Relaxed structures from a DFT study of Pd on Ga's site in Ga2O3 (R-3c)

They can include metastable forms and reference structures, such as a clean host or a free molecule. Learned potentials proposed many of the starting structures, and made any amorphous part.

A periodic cell (Ga31O48Pd, charge -3), relaxed in DD-RSH-CAM:
80
Lattice="-4.9855 -8.6352 0 -9.971 0 0 -4.9855 -2.8784 -8.9624" pbc="T T T"
Ga -14.898 -8.612 -8.662
Ga -7.517 -4.399 -8.689
Ga -9.996 -8.735 -8.594
Ga -12.456 -4.325 -8.634
Pd -10.066 -11.094 -7.888
O -14.121 -4.657 -7.899
O -7.091 -2.796 -7.899
O -14.04 -10.062 -7.845
O -18.522 -9.805 -7.843
O -16.521 -8.677 -7.826
O -11.795 -8.73 -7.832
O -14.179 -7.104 -7.841
O -9.216 -7.106 -7.828
O -11.473 -5.793 -7.831
O -6.511 -5.773 -7.84
O -9.248 -4.502 -7.837
O -11.633 -2.805 -7.827
Ga -12.503 -7.189 -6.987
Ga -7.442 -7.244 -7.014
Ga -9.926 -2.892 -7.012
Ga -17.442 -10.157 -6.368
Ga -12.382 -10.112 -6.439
Ga -9.967 -5.782 -6.434
Ga -14.953 -5.635 -6.449
O -15.696 -10.216 -5.566
O -13.22 -8.53 -5.571
O -8.203 -8.505 -5.572
O -15.909 -7.165 -5.575
O -10.947 -7.198 -5.579
O -13.209 -5.901 -5.583
O -8.243 -5.902 -5.606
O -10.707 -4.222 -5.58
O -8.469 -2.888 -5.585
O -5.789 -4.272 -5.485
O -10.814 -10.107 -5.426
O -13.317 -2.887 -5.449
Ga -14.952 -8.624 -4.751
Ga -7.484 -4.342 -4.759
Ga -9.952 -8.624 -4.749
Ga -12.436 -4.342 -4.741
Ga -4.984 -2.889 -4.409
Ga -12.47 -7.219 -4.182
Ga -7.458 -7.209 -4.202
Ga -9.957 -2.873 -4.182
O -6.496 -8.66 -3.388
O -14.189 -7.336 -3.351
O -9.208 -7.316 -3.376
O -11.692 -5.648 -3.36
O -9.002 -4.336 -3.37
O -3.999 -4.329 -3.35
O -6.718 -3.026 -3.351
O -4.23 -1.322 -3.362
O -11.498 -8.614 -3.292
O -6.753 -5.641 -3.346
O -11.665 -3.022 -3.303
O -9.21 -1.317 -3.334
Ga -2.502 -1.442 -2.565
Ga -9.964 -5.767 -2.524
Ga -4.983 -5.755 -2.544
Ga -7.469 -1.477 -2.532
Ga -9.992 -8.686 -1.97
Ga -12.471 -4.329 -1.951
Ga -7.455 -4.337 -1.968
Ga -14.948 -8.638 -1.837
O -5.855 -7.048 -1.284
O -8.276 -8.796 -1.194
O -13.431 -5.773 -1.164
O -8.219 -2.794 -1.171
O -13.169 -8.777 -1.115
O -10.7 -7.087 -1.145
O -8.465 -5.772 -1.135
O -5.746 -4.485 -1.099
O -10.715 -4.444 -1.14
O -3.269 -2.784 -1.102
O -10.973 -1.476 -1.132
O -5.961 -1.483 -1.107
Ga -12.376 -7.161 -0.296
Ga -7.531 -7.249 -0.296
Ga -9.929 -2.895 -0.274
Ga -5.008 -2.938 -0.277
